Crystal record: Ti6Cd2P (P-62m)

This crystal was built from Ti6Ga2P (P-62m) by replacing Ga by Cd.

Method
We optimised the atoms and lattice with plane-wave r2SCAN in VASP, keeping the symmetry. We then ran MGGAC (VASP) on the result. For comparison we relaxed it with PBEsol (VASP) and the machine-learned potential PET-OMat-S.

Computing times, on virtual CPUs of a shared Intel Xeon server
Method | k-points | One run
r2SCAN (VASP) | 5×5×9 | 4.2 min on 1 CPU
PBEsol (VASP) | 5×5×9 | 1.7 min on 1 CPU
MGGAC (VASP) | 5×5×9 | 2.9 min on 2 CPUs
rSCAN (VASP) | 5×5×9 | 3.9 min on 1 CPU
PET-OMat-S | n/a | under 1 s on 1 CPU
One run is the wall time to compute the 9-atom cell from scratch, at fixed geometry with those k-points, plus any analysis of its bands, orbitals and charges, which differs between methods.

The formation energy's elemental references include orthorhombic P. MGGAC is a meta-GGA whose exchange comes from a model hole and depends on the kinetic energy density alone. The density of states is a broadened average over interpolated bands, and can be 20% or more from the value at the Fermi level itself.

Properties
Property | Method and value
Formation energy (eV/atom) | r2SCAN gives −0.320, PBEsol gives −0.324, PET-OMat-S gives −0.302
Volume per atom (Å³) | r2SCAN gives 17.37, PBEsol gives 16.90, PET-OMat-S gives 17.60
Bulk modulus (GPa) | PET-OMat-S gives 101
Density of states at E_F (states/eV per atom) | r2SCAN gives 1.23, PBEsol gives 1.43, MGGAC gives 1.09

It has no band gap in r2SCAN, and the states at the Fermi level are mainly Ti d.

Stability
At 0 K, PET-OMat-S finds no imaginary vibration in a supercell of 36 atoms.

Structure
data_Ti6Cd2P
_symmetry_space_group_name_H-M 'P-62m'
_symmetry_Int_Tables_number 189
_cell_length_a 7.41
_cell_length_b 7.41
_cell_length_c 3.288
_cell_angle_alpha 90
_cell_angle_beta 90
_cell_angle_gamma 120
loop_
_atom_site_label
_atom_site_fract_x
_atom_site_fract_y
_atom_site_fract_z
P1 0 0 0.5
Ti1 0 0.247 0
Ti2 0 0.6343 0.5
Cd1 0.3333 0.6667 0